Relaxed structures: Sn3GeSi

Biaxial strain was applied to Sn3GeSi in the (0001) plane. Positive strain is tensile. The atoms and the rest of the lattice relaxed, so that the only stress is the imposed one.

Sn3GeSi (R3m), -1% biaxial strain in the (0001) plane, relaxed in PBE (VASP):
{"group": "R3m", "cell": {"a": 4.376, "c": 54.307}, "sites": [["Ge", "3a", 0, 0, 0.749], ["Ge", "3a", 0, 0, 0.8989], ["Si", "3a", 0, 0, 0.1471], ["Si", "3a", 0, 0, 0.7043], ["Sn", "3a", 0, 0, 0.0987], ["Sn", "3a", 0, 0, 0.303], ["Sn", "3a", 0, 0, 0.3558], ["Sn", "3a", 0, 0, 0.4959], ["Sn", "3a", 0, 0, 0.549], ["Sn", "3a", 0, 0, 0.9482]]}

Sn3GeSi (R3m), -2% biaxial strain in the (0001) plane, relaxed in PBE (VASP):
{"group": "R3m", "cell": {"a": 4.332, "c": 54.561}, "sites": [["Ge", "3a", 0, 0, 0.7489], ["Ge", "3a", 0, 0, 0.8991], ["Si", "3a", 0, 0, 0.147], ["Si", "3a", 0, 0, 0.7044], ["Sn", "3a", 0, 0, 0.0988], ["Sn", "3a", 0, 0, 0.3033], ["Sn", "3a", 0, 0, 0.3557], ["Sn", "3a", 0, 0, 0.496], ["Sn", "3a", 0, 0, 0.5488], ["Sn", "3a", 0, 0, 0.948]]}

Sn3GeSi (R3m), -3% biaxial strain in the (0001) plane, relaxed in PBE (VASP):
{"group": "R3m", "cell": {"a": 4.288, "c": 54.989}, "sites": [["Ge", "3a", 0, 0, 0.7487], ["Ge", "3a", 0, 0, 0.8992], ["Si", "3a", 0, 0, 0.147], ["Si", "3a", 0, 0, 0.7046], ["Sn", "3a", 0, 0, 0.0992], ["Sn", "3a", 0, 0, 0.3033], ["Sn", "3a", 0, 0, 0.3554], ["Sn", "3a", 0, 0, 0.4963], ["Sn", "3a", 0, 0, 0.5487], ["Sn", "3a", 0, 0, 0.9477]]}

Sn3GeSi (R3m), -3% biaxial strain in the (0001) plane, other dimensions held, relaxed in PBE (VASP):
{"group": "R3m", "cell": {"a": 4.288, "c": 53.984}, "sites": [["Ge", "3a", 0, 0, 0.7489], ["Ge", "3a", 0, 0, 0.899], ["Si", "3a", 0, 0, 0.1471], ["Si", "3a", 0, 0, 0.7044], ["Sn", "3a", 0, 0, 0.0988], ["Sn", "3a", 0, 0, 0.3034], ["Sn", "3a", 0, 0, 0.3557], ["Sn", "3a", 0, 0, 0.496], ["Sn", "3a", 0, 0, 0.5488], ["Sn", "3a", 0, 0, 0.9479]]}
